Relaxed structures: BaSr4O5

In BaSr4O5, every Sr atom was replaced by Mg or Ca. Each began in the structure of BaSr4O5, and the atoms and the lattice relaxed within its symmetry.

BaSr4O5 (C2/m), relaxed in r2SCAN (our DFT code):
{"group": "C2/m", "cell": {"a": 12.296, "b": 3.698, "c": 9.095, "beta": 119.55}, "sites": [["Ba", "2a", 0, 0, 0], ["O", "2c", 0, 0, 0.5], ["O", "4i", 0.1058, 0.5, 0.8921], ["O", "4i", 0.2038, 0, 0.3089], ["Sr", "4i", 0.101, 0.5, 0.4048], ["Sr", "4i", 0.1982, 0, 0.7963]]}

BaSr4O5 (C2/m), relaxed in LDA (our DFT code):
{"group": "C2/m", "cell": {"a": 12.065, "b": 3.627, "c": 8.925, "beta": 119.57}, "sites": [["Ba", "2a", 0, 0, 0], ["O", "2c", 0, 0, 0.5], ["O", "4i", 0.106, 0.5, 0.8922], ["O", "4i", 0.2036, 0, 0.3091], ["Sr", "4i", 0.1007, 0.5, 0.4045], ["Sr", "4i", 0.1985, 0, 0.7963]]}

BaMg4O5 (C2/m), unstable to distortion according to a learned potential, relaxed in PBEsol (VASP):
{"group": "C2/m", "cell": {"a": 10.067, "b": 3.076, "c": 8.55, "beta": 113.56}, "sites": [["Ba", "2a", 0, 0, 0], ["Mg", "4i", 0.1053, 0.5, 0.4084], ["Mg", "4i", 0.1646, 0, 0.7261], ["O", "2c", 0, 0, 0.5], ["O", "4i", 0.0873, 0.5, 0.8206], ["O", "4i", 0.2156, 0, 0.3356]]}

BaMg4O5 (C2/m), unstable to distortion according to a learned potential, relaxed in LDA (our DFT code):
{"group": "C2/m", "cell": {"a": 9.938, "b": 3.04, "c": 8.467, "beta": 113.78}, "sites": [["Ba", "2a", 0, 0, 0], ["Mg", "4i", 0.105, 0.5, 0.4087], ["Mg", "4i", 0.1656, 0, 0.7263], ["O", "2c", 0, 0, 0.5], ["O", "4i", 0.0882, 0.5, 0.8202], ["O", "4i", 0.215, 0, 0.3359]]}

BaCa4O5 (C2/m), relaxed in PBEsol (VASP):
{"group": "C2/m", "cell": {"a": 11.557, "b": 3.462, "c": 8.63, "beta": 119.4}, "sites": [["Ba", "2a", 0, 0, 0], ["Ca", "4i", 0.1019, 0.5, 0.4086], ["Ca", "4i", 0.1941, 0, 0.7886], ["O", "2c", 0, 0, 0.5], ["O", "4i", 0.1079, 0.5, 0.8798], ["O", "4i", 0.207, 0, 0.3163]]}

BaCa4O5 (C2/m), relaxed in LDA (our DFT code):
{"group": "C2/m", "cell": {"a": 11.402, "b": 3.412, "c": 8.522, "beta": 119.43}, "sites": [["Ba", "2a", 0, 0, 0], ["Ca", "4i", 0.1015, 0.5, 0.4085], ["Ca", "4i", 0.1947, 0, 0.7882], ["O", "2c", 0, 0, 0.5], ["O", "4i", 0.1087, 0.5, 0.8791], ["O", "4i", 0.2071, 0, 0.3172]]}

BaCa4O5 (C2/m), held on the lattice of BaSr4O5, relaxed in r2SCAN (our DFT code):
{"group": "C2/m", "cell": {"a": 12.296, "b": 3.698, "c": 9.095, "beta": 119.55}, "sites": [["Ba", "2a", 0, 0, 0], ["Ca", "4i", 0.1078, 0.5, 0.4085], ["Ca", "4i", 0.1744, 0, 0.7692], ["O", "2c", 0, 0, 0.5], ["O", "4i", 0.0904, 0.5, 0.8573], ["O", "4i", 0.2121, 0, 0.3188]]}

BaCa4O5 (C2/m), held on the lattice of BaSr4O5, relaxed in PBEsol (VASP):
{"group": "C2/m", "cell": {"a": 12.221, "b": 3.676, "c": 9.038, "beta": 119.55}, "sites": [["Ba", "2a", 0, 0, 0], ["Ca", "4i", 0.1077, 0.5, 0.408], ["Ca", "4i", 0.175, 0, 0.7701], ["O", "2c", 0, 0, 0.5], ["O", "4i", 0.0904, 0.5, 0.8588], ["O", "4i", 0.2115, 0, 0.3179]]}

BaCa4O5 (C2/m), held on the lattice of BaSr4O5, relaxed in LDA (our DFT code):
{"group": "C2/m", "cell": {"a": 12.065, "b": 3.627, "c": 8.925, "beta": 119.57}, "sites": [["Ba", "2a", 0, 0, 0], ["Ca", "4i", 0.1073, 0.5, 0.4083], ["Ca", "4i", 0.1757, 0, 0.7701], ["O", "2c", 0, 0, 0.5], ["O", "4i", 0.091, 0.5, 0.8579], ["O", "4i", 0.2116, 0, 0.3184]]}
